Relaxed structures: LaNi2In

Films of LaNi2In were cut with (10-10) or (11-20) faces. Each has the bulk's composition, and bare surfaces. Indices refer to the conventional cell of the ordered crystal (R-3m). The in-plane lattice was held at the bulk's, and all atoms relaxed.

The (10-10) surface of LaNi2In (R-3m), 7.7 Å film, relaxed in r2SCAN (VASP):
24
Lattice="4.4546 0 0 0 14.0256 0 0 0 19.3797" pbc="T T F"
La 2.227 3.795 6.443
Ni 0 5.661 6.903
In 2.227 11.657 7.206
Ni 2.227 0.29 7.391
La 0 8.568 7.489
Ni 2.227 6.234 7.552
Ni 0 13.063 7.597
In 0 1.592 7.851
Ni 2.227 2.458 8.914
Ni 2.227 9.851 9.147
La 0 4.855 9.417
In 0 11.299 9.489
In 2.227 7.402 9.891
La 2.227 13.846 9.963
Ni 0 8.849 10.232
Ni 0 2.218 10.465
In 2.227 3.083 11.529
Ni 2.227 5.638 11.783
Ni 0 12.466 11.828
La 2.227 10.133 11.891
Ni 0 4.385 11.989
In 0 7.043 12.174
Ni 2.227 13.04 12.477
La 0 0.881 12.937

The (10-10) surface of LaNi2In (R-3m), 7.7 Å film, relaxed in PBEsol (VASP):
24
Lattice="4.4203 0 0 0 13.7522 0 0 0 19.3797" pbc="T T F"
La 2.21 3.715 6.451
Ni 0 5.507 6.926
In 2.21 11.441 7.178
Ni 2.21 0.329 7.367
La 0 8.349 7.514
Ni 2.21 6.114 7.612
Ni 0 12.824 7.558
In 0 1.602 7.846
Ni 2.21 2.446 8.927
Ni 2.21 9.65 9.111
La 0 4.756 9.445
In 0 11.086 9.444
In 2.21 7.25 9.936
La 2.21 13.58 9.934
Ni 0 8.686 10.269
Ni 0 2.138 10.453
In 2.21 2.982 11.534
Ni 2.21 5.512 11.822
Ni 0 12.222 11.768
La 2.21 9.987 11.865
Ni 0 4.256 12.013
In 0 6.895 12.202
Ni 2.21 12.83 12.454
La 0 0.869 12.929

The (11-20) surface of LaNi2In (R-3m), 11.1 Å film, relaxed in r2SCAN (VASP):
20
Lattice="6.9508 -0.0416 0 -1.2103 5.1968 0 0 0 21.84" pbc="T T F"
La 2.87 2.578 6.306
In -0.605 2.598 6.368
Ni 4.512 0.729 6.606
Ni 1.229 4.427 6.606
La 0 0 8.628
Ni 5.098 2.071 8.688
Ni 0.643 3.084 8.688
In 3.475 -0.021 8.779
Ni 4.772 0.524 10.92
In -0.605 2.598 10.92
La 2.87 2.578 10.92
Ni 0.969 4.631 10.92
In 3.475 -0.021 13.061
La 0 0 13.212
Ni 5.098 2.071 13.152
Ni 0.643 3.084 13.152
Ni 4.512 0.729 15.234
Ni 1.229 4.427 15.234
In -0.605 2.598 15.472
La 2.87 2.578 15.534

The (11-20) surface of LaNi2In (R-3m), 11.1 Å film, relaxed in PBEsol (VASP):
20
Lattice="6.8605 -0.0002 0 -1.1641 5.1158 0 0 0 21.84" pbc="T T F"
In -0.582 2.558 6.395
La 2.848 2.558 6.427
Ni 4.522 0.675 6.639
Ni 1.174 4.441 6.639
La 0 0 8.632
Ni 5.007 2.109 8.7
Ni 0.689 3.007 8.7
In 3.43 0 8.793
Ni 4.728 0.527 10.92
In -0.582 2.558 10.92
La 2.848 2.558 10.92
Ni 0.969 4.588 10.92
In 3.43 0 13.047
Ni 5.007 2.109 13.14
Ni 0.689 3.007 13.14
La 0 0 13.208
Ni 4.522 0.675 15.201
Ni 1.174 4.441 15.201
In -0.582 2.558 15.445
La 2.848 2.558 15.413
